Computed properties of ScPd2AgGa2 (P-3m1)

The starting structure is a calculated one from the Alexandria database (agm004744498).

Method
r2SCAN: meta-GGA DFT (our DFT code), gave the structure
HSE06: hybrid DFT (our DFT code), at the r2SCAN geometry
PBEsol: plane-wave DFT (our DFT code), relaxed for itself
PET-OMat-S: machine-learned potential, relaxed for itself

Computing times, on virtual CPUs of a shared AMD EPYC server
Method | k-points | One run
r2SCAN (our DFT code) | 10×10×7 | 43 s on 1 CPU
r2SCAN (GPAW) | 10×10×7 | not given
PBEsol (our DFT code) | 10×10×7 | 34 s on 1 CPU
r2SCAN+D3(BJ) (our DFT code) | 10×10×7 | 34 s on 1 CPU
HSE06 (our DFT code) | 8×8×6 | 1.9 min on 6 CPUs
PET-OMat-S | n/a | under 1 s on 1 CPU
PBEsol+DMFT (w2dynamics) | 12×12×8 | not given
One run is the wall time to compute the 6-atom cell from scratch, at fixed geometry with those k-points, plus any analysis of its bands, orbitals and charges, which differs between methods. DMFT's k-points and times are for primitive cells, which can have fewer atoms, and one run covers its bands and all the iterations of its loop.

HSE06 tends to make a metal's bands too wide and its moments too large, so a GGA is often nearer to measurement. The density of states is a broadened average over interpolated bands, and can be 20% or more from the value at the Fermi level itself.

Properties
Property | r2SCAN | HSE06 | PBEsol | PET-OMat-S
Formation energy (eV/atom) | −0.624 | n/a | −0.637 | −0.601
Volume per atom (Å³) | 16.36 | n/a | 15.97 | 16.80
Bulk modulus (GPa) | n/a | n/a | 127 | 107
Density of states at E_F (states/eV per atom) | 0.40 | 0.33 | 0.42 | n/a
Shear modulus (GPa) | n/a | n/a | 41 | 35
Debye temperature from elasticity (K) | n/a | n/a | 287 | 267
Highest phonon at Γ (cm⁻¹) | n/a | n/a | 239 | 225

It has no band gap in r2SCAN. It has none in HSE06 either. Dynamical mean-field theory (PBEsol+DMFT in w2dynamics; U = 5.1 eV and J = 0.7 eV on Pd d) describes the paramagnet at 600 K. Such results depend on U and J. The paramagnet is a Fermi liquid. It has a mass enhancement of 1.0 and no large unscreened d moment.

Stability
At 0 K, PBEsol finds no imaginary vibration at the zone centre, though PET-OMat-S finds it unstable, with imaginary vibration in a supercell of 48 atoms (down to 31i cm⁻¹).

Structure
{"space_group": "P-3m1 (No. 164)", "abc_angstrom": [4.398, 4.398, 5.857], "angles": [90, 90, 120], "sites": [["Sc", "1a", 0, 0, 0], ["Ga", "2d", 0.6667, 0.3333, 0.2614], ["Pd", "2d", 0.3333, 0.6667, 0.2647], ["Ag", "1b", 0, 0, 0.5]]}